Relaxed structures: CdZn5O6

One point defect at a time was put into CdZn5O6: O vacancy (site 1 of 6); O vacancy (site 5 of 6); Li interstitial. The perfect cell has 36 atoms. Its lattice was held, and the atoms relaxed.

A neutral O vacancy (site 1 of 6) in CdZn5O6 (P3m1), 36-atom cell, relaxed in PBE (VASP):
{"group": "P31m", "cell": {"a": 5.77, "c": 16.364}, "sites": [["Cd", "1a", 0, 0, 0.1983], ["Cd", "2b", "1/3", "2/3", 0.1653], ["O", "1a", 0, 0, 0.6274], ["O", "1a", 0, 0, 0.949], ["O", "2b", "1/3", "2/3", 0.3061], ["O", "2b", "1/3", "2/3", 0.6248], ["O", "2b", "1/3", "2/3", 0.9545], ["O", "3c", 0, 0.3077, 0.1148], ["O", "3c", 0, 0.3296, 0.4625], ["O", "3c", 0, 0.3357, 0.7892], ["Zn", "1a", 0, 0, 0.5053], ["Zn", "1a", 0, 0, 0.8272], ["Zn", "2b", "1/3", "2/3", 0.5019], ["Zn", "2b", "1/3", "2/3", 0.8314], ["Zn", "3c", 0, 0.3261, 0.34], ["Zn", "3c", 0, 0.3263, 0.9933], ["Zn", "3c", 0, 0.3354, 0.6665]]}

A neutral O vacancy (site 5 of 6) in CdZn5O6 (P3m1), 36-atom cell, relaxed in PBE (VASP):
{"group": "P31m", "cell": {"a": 5.77, "c": 16.364}, "sites": [["Cd", "1a", 0, 0, 0.1735], ["Cd", "2b", "1/3", "2/3", 0.1642], ["O", "1a", 0, 0, 0.3089], ["O", "1a", 0, 0, 0.6283], ["O", "2b", "1/3", "2/3", 0.3033], ["O", "2b", "1/3", "2/3", 0.6317], ["O", "2b", "1/3", "2/3", 0.9509], ["O", "3c", 0, 0.3236, 0.1048], ["O", "3c", 0, 0.3255, 0.7933], ["O", "3c", 0, 0.3354, 0.4679], ["Zn", "1a", 0, 0, 0.5056], ["Zn", "1a", 0, 0, 0.8461], ["Zn", "2b", "1/3", "2/3", 0.5087], ["Zn", "2b", "1/3", "2/3", 0.8279], ["Zn", "3c", 0, 0.3153, 0.9838], ["Zn", "3c", 0, 0.3289, 0.6703], ["Zn", "3c", 0, 0.3374, 0.345]]}

A neutral Li interstitial in CdZn5O6 (P3m1), 36-atom cell, relaxed in PBE (VASP):
{"group": "P31m", "cell": {"a": 5.77, "c": 16.364}, "sites": [["Cd", "3c", 0, 0.3595, 0.1782], ["Li", "1a", 0, 0, 0.0725], ["O", "3c", 0, 0.3197, 0.9514], ["O", "3c", 0, 0.333, 0.6332], ["O", "3c", 0, 0.3346, 0.3132], ["O", "3c", 0, 0.6644, 0.7925], ["O", "3c", 0, 0.6669, 0.4737], ["O", "3c", 0, 0.6891, 0.1082], ["Zn", "3c", 0, 0.3303, 0.8269], ["Zn", "3c", 0, 0.3335, 0.5103], ["Zn", "3c", 0, 0.6441, 0.9854], ["Zn", "3c", 0, 0.6661, 0.6688], ["Zn", "3c", 0, 0.6681, 0.3514]]}
